Relaxed structures: SrP3

In SrP3, one P atom in 24 (site 2 of 4) was replaced by As or Sn. All runs used one cell of 32 atoms, in which the atoms and the lattice relaxed.

SrP3 (C2/m), relaxed in r2SCAN (our DFT code):
{"group": "C2/m", "cell": {"a": 11.542, "b": 7.449, "c": 8.61, "beta": 103.86}, "sites": [["P", "4i", 0.0848, 0.5, 0.8662], ["P", "4i", 0.1724, 0.5, 0.6605], ["P", "8j", 0.0974, 0.2631, 0.5235], ["P", "8j", 0.1514, 0.2478, 0.9871], ["Sr", "4i", 0.0423, 0, 0.2399], ["Sr", "4i", 0.2066, 0.5, 0.2769]]}

SrP3 (C2/m), relaxed in PBEsol (our DFT code):
{"group": "C2/m", "cell": {"a": 11.311, "b": 7.361, "c": 8.457, "beta": 103.09}, "sites": [["P", "4i", 0.0799, 0.5, 0.868], ["P", "4i", 0.176, 0.5, 0.664], ["P", "8j", 0.0993, 0.2619, 0.5231], ["P", "8j", 0.1498, 0.2435, 0.9883], ["Sr", "4i", 0.0415, 0, 0.2424], ["Sr", "4i", 0.208, 0.5, 0.2746]]}

SrP3 (C2/m), relaxed in BEEF-vdW (VASP):
{"group": "C2/m", "cell": {"a": 11.618, "b": 7.486, "c": 8.676, "beta": 104.16}, "sites": [["P", "4i", 0.0849, 0.5, 0.8655], ["P", "4i", 0.1728, 0.5, 0.661], ["P", "8j", 0.0973, 0.2634, 0.5237], ["P", "8j", 0.1516, 0.2484, 0.9876], ["Sr", "4i", 0.0417, 0, 0.2399], ["Sr", "4i", 0.2054, 0.5, 0.277]]}

SrP3 (C2/m), relaxed in r2SCAN+SOC (our DFT code):
{"group": "C2/m", "cell": {"a": 11.543, "b": 7.449, "c": 8.61, "beta": 103.87}, "sites": [["P", "4i", 0.0848, 0.5, 0.8663], ["P", "4i", 0.1724, 0.5, 0.6605], ["P", "8j", 0.0974, 0.2631, 0.5235], ["P", "8j", 0.1514, 0.2478, 0.9871], ["Sr", "4i", 0.0423, 0, 0.2399], ["Sr", "4i", 0.2066, 0.5, 0.2769]]}

SrP3 (C2/m), relaxed in HSE06 (our DFT code):
{"group": "C2/m", "cell": {"a": 11.486, "b": 7.423, "c": 8.599, "beta": 103.88}, "sites": [["P", "4i", 0.0843, 0.5, 0.8659], ["P", "4i", 0.1724, 0.5, 0.6619], ["P", "8j", 0.0977, 0.2636, 0.5235], ["P", "8j", 0.1511, 0.2472, 0.9868], ["Sr", "4i", 0.0423, 0, 0.2404], ["Sr", "4i", 0.2067, 0.5, 0.2761]]}

As substituting for P (site 2 of 4) in SrP3 (C2/m), 1 in 24, relaxed in r2SCAN (our DFT code):
32
Lattice="0 -7.4729 0 3.7204 3.7364 8.3717 -11.5641 0 -0.0119" pbc="T T T"
P -7.575 -5.513 0.046
P -7.575 -1.959 0.046
P -1.776 -5.618 0.116
P -1.776 -1.854 0.116
P -1.257 -3.736 1.124
As -6.954 0 1.119
Sr -5.788 -3.736 1.994
Sr 0.004 0 2.014
Sr -9.74 -3.736 2.295
Sr -3.909 0 2.33
P -2.691 -3.736 2.846
P -8.515 0 2.888
P -2.1 -5.498 3.994
P -2.1 -1.975 3.994
P -7.906 -1.775 4.001
P -7.906 1.775 4.001
P 0.052 -5.501 4.382
P 0.052 -1.972 4.382
P -5.745 -1.767 4.364
P -5.745 1.767 4.364
P 0.635 -3.736 5.529
P -5.161 0 5.504
Sr -3.892 -3.736 6.048
Sr 1.892 0 6.065
Sr -2.065 0 6.349
Sr -7.846 -3.736 6.36
P -6.61 0 7.221
P -0.796 -3.736 7.255
P -6.071 -1.871 8.239
P -6.071 1.871 8.239
P -0.281 -1.856 8.266
P -0.281 1.856 8.266

As substituting for P (site 2 of 4) in SrP3 (C2/m), 1 in 24, relaxed in PBEsol (our DFT code):
32
Lattice="0 -7.3867 0 3.6955 3.6933 8.2686 -11.3366 0 -0.0784" pbc="T T T"
P -7.413 -5.415 -0.007
P -7.413 -1.972 -0.007
P -1.722 -5.584 0.093
P -1.722 -1.803 0.093
As -6.757 0 1.05
P -1.168 -3.693 1.085
Sr -5.679 -3.693 1.953
Sr -0.001 0 2.002
Sr -9.515 -3.693 2.185
Sr -3.795 0 2.255
P -2.655 -3.693 2.758
P -8.368 0 2.773
P -2.055 -5.442 3.925
P -2.055 -1.944 3.925
P -7.746 -1.765 3.9
P -7.746 1.765 3.9
P 0.1 -5.446 4.313
P 0.1 -1.941 4.313
P -5.582 -1.755 4.264
P -5.582 1.755 4.264
P -4.99 0 5.425
P 0.691 -3.693 5.477
Sr -3.798 -3.693 5.956
Sr 1.871 0 6.001
Sr -7.64 -3.693 6.202
Sr -1.97 0 6.22
P -6.498 0 7.087
P -0.794 -3.693 7.152
P -5.929 -1.878 8.092
P -5.929 1.878 8.092
P -0.249 -1.805 8.151
P -0.249 1.805 8.151

As substituting for P (site 2 of 4) in SrP3 (C2/m), 1 in 24, relaxed in BEEF-vdW (VASP):
32
Lattice="0 -7.5131 0 3.7259 3.7566 8.4182 -11.6432 0 0.0156" pbc="T T T"
P -1.791 -5.644 0.12
P -7.63 -5.539 0.052
P -7.63 -1.974 0.052
P -1.791 -1.869 0.12
P -1.271 -3.757 1.142
As -6.998 0 1.15
Sr -5.839 -3.757 2.018
Sr -0.007 0 2.029
Sr -9.826 -3.757 2.333
Sr -3.942 0 2.358
P -2.718 -3.757 2.869
P -8.59 0 2.932
P -2.121 -5.525 4.026
P -2.121 -1.989 4.026
P -7.97 -1.784 4.046
P -7.97 1.784 4.046
P 0.04 -5.527 4.415
P 0.04 -1.986 4.415
P -5.798 -1.775 4.406
P -5.798 1.775 4.406
P 0.629 -3.757 5.57
P -5.21 0 5.552
Sr -3.922 -3.757 6.096
Sr 1.903 0 6.102
Sr -7.908 -3.757 6.422
Sr -2.091 0 6.398
P -0.816 -3.757 7.3
P -6.672 0 7.274
P -6.129 -1.874 8.308
P -0.3 -1.871 8.327
P -6.129 1.874 8.308
P -0.3 1.871 8.327

As substituting for P (site 2 of 4) in SrP3 (C2/m), 1 in 24, relaxed in r2SCAN+SOC (our DFT code):
32
Lattice="0 -7.4729 0 3.72 3.7365 8.3724 -11.5636 0 -0.0114" pbc="T T T"
P -7.575 -5.514 0.046
P -7.575 -1.959 0.046
P -1.776 -5.619 0.116
P -1.776 -1.854 0.116
P -1.257 -3.736 1.124
As -6.954 0 1.12
Sr -5.788 -3.736 1.994
Sr 0.004 0 2.014
Sr -9.74 -3.736 2.295
Sr -3.908 0 2.329
P -2.69 -3.736 2.847
P -8.515 0 2.889
P -2.1 -5.498 3.995
P -2.1 -1.975 3.995
P -7.906 -1.776 4.002
P -7.906 1.776 4.002
P 0.052 -5.501 4.383
P 0.052 -1.972 4.383
P -5.745 -1.768 4.365
P -5.745 1.768 4.365
P 0.635 -3.736 5.529
P -5.162 0 5.504
Sr -3.892 -3.736 6.049
Sr 1.892 0 6.066
Sr -2.066 0 6.35
Sr -7.846 -3.736 6.361
P -6.61 0 7.222
P -0.797 -3.736 7.255
P -6.071 -1.871 8.24
P -6.071 1.871 8.24
P -0.281 -1.856 8.267
P -0.281 1.856 8.267

As substituting for P (site 2 of 4) in SrP3 (C2/m), 1 in 24, relaxed in HSE06 (our DFT code):
32
Lattice="0 -7.4468 0 3.6974 3.7234 8.3589 -11.508 0 -0.0049" pbc="T T T"
P -1.766 -5.603 0.12
P -7.536 -5.489 0.054
P -7.536 -1.958 0.054
P -1.766 -1.844 0.12
P -1.247 -3.723 1.127
As -6.92 0 1.124
Sr -5.761 -3.723 1.999
Sr 0.002 0 2.015
Sr -9.691 -3.723 2.291
Sr -3.885 0 2.321
P -2.676 -3.723 2.833
P -8.472 0 2.878
P -2.095 -5.475 3.99
P -2.095 -1.972 3.99
P -7.873 -1.766 4.001
P -7.873 1.766 4.001
P 0.054 -5.477 4.377
P 0.054 -1.97 4.377
P -5.716 -1.757 4.361
P -5.716 1.757 4.361
P 0.626 -3.723 5.533
P -5.143 0 5.512
Sr -3.88 -3.723 6.05
Sr 1.876 0 6.063
Sr -2.059 0 6.339
Sr -7.812 -3.723 6.353
P -0.801 -3.723 7.242
P -6.587 0 7.211
P -6.05 -1.867 8.229
P -6.05 1.867 8.229
P -0.287 -1.846 8.253
P -0.287 1.846 8.253

Sn substituting for P (site 2 of 4) in SrP3 (C2/m), 1 in 24, relaxed in r2SCAN (our DFT code):
32
Lattice="0 -7.4408 0 3.7848 3.7204 8.4459 -11.6844 0 -0.0467" pbc="T T T"
P -1.788 -5.588 0.112
P -1.788 -1.852 0.112
P -1.26 -3.72 1.152
Sn -6.862 0 1.187
Sr -5.816 -3.72 1.979
Sr 0.076 0 2.039
Sr -9.802 -3.72 2.3
Sr -3.827 0 2.37
P -2.702 -3.72 2.871
P -8.668 0 3
P -2.093 -5.463 4.034
P -2.093 -1.978 4.034
P -8.015 -1.794 4.073
P -8.015 1.794 4.073
P 0.057 -5.468 4.419
P 0.057 -1.973 4.419
P -5.835 -1.779 4.364
P -5.835 1.779 4.364
P -5.241 0 5.474
P 0.651 -3.72 5.582
Sr -3.976 -3.72 6.058
Sr 1.918 0 6.088
Sr -7.947 -3.72 6.403
Sr -2.124 0 6.369
P -6.721 0 7.166
P -0.763 -3.72 7.324
P -6.082 -1.814 8.255
P -0.215 -1.844 8.348
P -6.082 1.814 8.255
P -0.215 1.844 8.348
P -3.91 -1.666 8.354
P -3.91 1.666 8.354

Sn substituting for P (site 2 of 4) in SrP3 (C2/m), 1 in 24, relaxed in PBEsol (our DFT code):
32
Lattice="0 -7.3515 0 3.7482 3.6757 8.3281 -11.4645 0 -0.0938" pbc="T T T"
P -1.737 -5.55 0.088
P -1.737 -1.801 0.088
P -1.175 -3.676 1.115
Sn -6.696 0 1.135
Sr -5.716 -3.676 1.943
Sr 0.061 0 2.019
Sr -9.595 -3.676 2.2
Sr -3.716 0 2.297
P -2.676 -3.676 2.78
P -8.53 0 2.908
P -2.053 -5.401 3.967
P -2.053 -1.951 3.967
P -7.856 -1.785 3.98
P -7.856 1.785 3.98
P 0.102 -5.408 4.34
P 0.102 -1.944 4.34
P -5.675 -1.764 4.267
P -5.675 1.764 4.267
P -5.074 0 5.402
P 0.703 -3.676 5.528
Sr -3.881 -3.676 5.972
Sr 1.887 0 6.016
Sr -2.029 0 6.235
Sr -7.755 -3.676 6.261
P -6.628 0 7.027
P -0.777 -3.676 7.211
P -5.966 -1.819 8.105
P -5.966 1.819 8.105
P -0.202 -1.793 8.227
P -3.798 -1.606 8.204
P -3.798 1.606 8.204
P -0.202 1.793 8.227

Sn substituting for P (site 2 of 4) in SrP3 (C2/m), 1 in 24, relaxed in BEEF-vdW (VASP):
32
Lattice="0 -7.4868 0 3.7953 3.7434 8.495 -11.7628 0 -0.0262" pbc="T T T"
P -1.801 -5.618 0.117
P -1.801 -1.868 0.117
P -1.273 -3.743 1.168
Sn -6.901 0 1.218
Sr -5.86 -3.743 2.001
Sr 0.073 0 2.055
Sr -9.879 -3.743 2.332
Sr -3.847 0 2.392
P -2.727 -3.743 2.894
P -8.742 0 3.042
P -2.114 -5.492 4.067
P -2.114 -1.995 4.067
P -8.08 -1.804 4.116
P -8.08 1.804 4.116
P 0.047 -5.499 4.449
P 0.047 -1.988 4.449
P -5.889 -1.788 4.401
P -5.889 1.788 4.401
P -5.288 0 5.516
P 0.648 -3.743 5.619
Sr -4.011 -3.743 6.106
Sr 1.928 0 6.127
Sr -2.157 0 6.419
Sr -8.008 -3.743 6.457
P -6.777 0 7.218
P -0.775 -3.743 7.369
P -6.132 -1.818 8.318
P -6.132 1.818 8.318
P -0.228 -1.862 8.408
P -3.95 -1.675 8.403
P -3.95 1.675 8.403
P -0.228 1.862 8.408

Sn substituting for P (site 2 of 4) in SrP3 (C2/m), 1 in 24, relaxed in r2SCAN+SOC (our DFT code):
32
Lattice="0 -7.4415 0 3.7839 3.7208 8.4462 -11.6835 0 -0.0458" pbc="T T T"
P -1.787 -5.589 0.112
P -1.787 -1.853 0.112
P -1.26 -3.721 1.152
Sn -6.863 0 1.186
Sr -5.815 -3.721 1.979
Sr 0.076 0 2.039
Sr -9.801 -3.721 2.301
Sr -3.829 0 2.371
P -2.702 -3.721 2.871
P -8.667 0 3.001
P -2.094 -5.463 4.035
P -2.094 -1.978 4.035
P -8.014 -1.794 4.074
P -8.014 1.794 4.074
P 0.057 -5.469 4.42
P 0.057 -1.973 4.42
P -5.835 -1.779 4.365
P -5.835 1.779 4.365
P -5.241 0 5.475
P 0.65 -3.721 5.583
Sr -3.976 -3.721 6.058
Sr 1.917 0 6.089
Sr -7.947 -3.721 6.404
Sr -2.124 0 6.369
P -6.721 0 7.167
P -0.763 -3.721 7.325
P -6.083 -1.814 8.256
P -0.215 -1.845 8.349
P -6.083 1.814 8.256
P -0.215 1.845 8.349
P -3.91 -1.666 8.355
P -3.91 1.666 8.355

Sn substituting for P (site 2 of 4) in SrP3 (C2/m), 1 in 24, relaxed in HSE06 (our DFT code):
32
Lattice="0 -7.4236 0 3.7639 3.7118 8.4306 -11.6206 0 -0.0462" pbc="T T T"
P -1.773 -5.581 0.12
P -1.773 -1.843 0.12
P -1.246 -3.712 1.146
Sn -6.828 0 1.185
Sr -5.77 -3.712 1.98
Sr 0.064 0 2.043
Sr -9.741 -3.712 2.29
Sr -3.795 0 2.348
P -2.678 -3.712 2.854
P -8.626 0 2.994
P -2.083 -5.447 4.025
P -2.083 -1.977 4.025
P -7.974 -1.784 4.07
P -7.974 1.784 4.07
P 0.063 -5.451 4.415
P 0.063 -1.972 4.415
P -5.8 -1.769 4.354
P -5.8 1.769 4.354
P -5.21 0 5.473
P 0.641 -3.712 5.586
Sr -3.961 -3.712 6.052
Sr 1.899 0 6.092
Sr -7.913 -3.712 6.391
Sr -2.104 0 6.354
P -6.688 0 7.143
P -0.764 -3.712 7.318
P -6.053 -1.81 8.229
P -6.053 1.81 8.229
P -0.22 -1.834 8.329
P -3.889 -1.651 8.34
P -3.889 1.651 8.34
P -0.22 1.834 8.329
